Relaxed structures: In5Ga3Te3Se5

A uniaxial stress strained In5Ga3Te3Se5 along [010]. Positive strain is tensile. Indices refer to the conventional cell of the ordered crystal (Cm). The atoms and the rest of the lattice relaxed, so that the only stress is the imposed one.

In5Ga3Te3Se5 (Cm), -1% uniaxial strain along [010], relaxed in PBE+D3(BJ) (VASP):
{"group": "Cm", "cell": {"a": 34.017, "b": 4.008, "c": 7.058, "beta": 101.33}, "sites": [["Ga", "2a", 0.0392, 0.5, 0.8734], ["Ga", "2a", 0.207, 0, 0.2112], ["Ga", "2a", 0.4646, 0, 0.8042], ["In", "2a", 0.0442, 0, 0.3668], ["In", "2a", 0.2106, 0.5, 0.723], ["In", "2a", 0.2865, 0, 0.2895], ["In", "2a", 0.2935, 0.5, 0.7963], ["In", "2a", 0.462, 0.5, 0.2877], ["Se", "2a", 0.0734, 0, 0.752], ["Se", "2a", 0.0794, 0.5, 0.2134], ["Se", "2a", 0.1745, 0.5, 0.0258], ["Se", "2a", 0.3276, 0.5, 0.1691], ["Se", "2a", 0.3295, 0, 0.6519], ["Te", "2a", 0.1657, 0, 0.4968], ["Te", "2a", 0.4176, 0, 0.0661], ["Te", "2a", 0.4244, 0.5, 0.6061]]}

In5Ga3Te3Se5 (Cm), -2% uniaxial strain along [010], relaxed in PBE+D3(BJ) (VASP):
{"group": "Cm", "cell": {"a": 34.1, "b": 3.967, "c": 7.075, "beta": 101.34}, "sites": [["Ga", "2a", 0.0353, 0.5, 0.1969], ["Ga", "2a", 0.2929, 0.5, 0.7855], ["Ga", "2a", 0.4609, 0, 0.1288], ["In", "2a", 0.0378, 0, 0.7133], ["In", "2a", 0.2065, 0, 0.2006], ["In", "2a", 0.2137, 0.5, 0.7078], ["In", "2a", 0.2892, 0, 0.2737], ["In", "2a", 0.4559, 0.5, 0.6353], ["Se", "2a", 0.1705, 0.5, 0.3468], ["Se", "2a", 0.1723, 0, 0.8291], ["Se", "2a", 0.3255, 0, 0.9726], ["Se", "2a", 0.4205, 0, 0.7899], ["Se", "2a", 0.4266, 0.5, 0.251], ["Te", "2a", 0.0756, 0, 0.3969], ["Te", "2a", 0.0824, 0.5, 0.9369], ["Te", "2a", 0.3344, 0.5, 0.5015]]}

In5Ga3Te3Se5 (Cm), -3% uniaxial strain along [010], relaxed in PBE+D3(BJ) (VASP):
{"group": "Cm", "cell": {"a": 34.178, "b": 3.927, "c": 7.094, "beta": 101.39}, "sites": [["Ga", "2a", 0.039, 0.5, 0.8694], ["Ga", "2a", 0.2071, 0, 0.217], ["Ga", "2a", 0.4648, 0, 0.8022], ["In", "2a", 0.044, 0, 0.3629], ["In", "2a", 0.2109, 0.5, 0.729], ["In", "2a", 0.2862, 0, 0.295], ["In", "2a", 0.2934, 0.5, 0.8023], ["In", "2a", 0.4623, 0.5, 0.2861], ["Se", "2a", 0.0735, 0, 0.7463], ["Se", "2a", 0.0796, 0.5, 0.2074], ["Se", "2a", 0.1745, 0.5, 0.0283], ["Se", "2a", 0.3277, 0.5, 0.1725], ["Se", "2a", 0.3295, 0, 0.6547], ["Te", "2a", 0.1656, 0, 0.4995], ["Te", "2a", 0.4176, 0, 0.0603], ["Te", "2a", 0.4243, 0.5, 0.6004]]}

In5Ga3Te3Se5 (Cm), -3% uniaxial strain along [010], other dimensions held, relaxed in PBE+D3(BJ) (VASP):
{"group": "Cm", "cell": {"a": 33.928, "b": 3.927, "c": 7.04, "beta": 101.28}, "sites": [["Ga", "2a", 0.0392, 0.5, 0.8713], ["Ga", "2a", 0.2066, 0, 0.2146], ["Ga", "2a", 0.4646, 0, 0.8033], ["In", "2a", 0.0443, 0, 0.3649], ["In", "2a", 0.211, 0.5, 0.727], ["In", "2a", 0.2861, 0, 0.2927], ["In", "2a", 0.2938, 0.5, 0.8006], ["In", "2a", 0.4622, 0.5, 0.2862], ["Se", "2a", 0.0741, 0, 0.7491], ["Se", "2a", 0.0802, 0.5, 0.2097], ["Se", "2a", 0.1737, 0.5, 0.026], ["Se", "2a", 0.3282, 0.5, 0.1723], ["Se", "2a", 0.3301, 0, 0.6528], ["Te", "2a", 0.1651, 0, 0.4991], ["Te", "2a", 0.4169, 0, 0.0621], ["Te", "2a", 0.4239, 0.5, 0.6017]]}
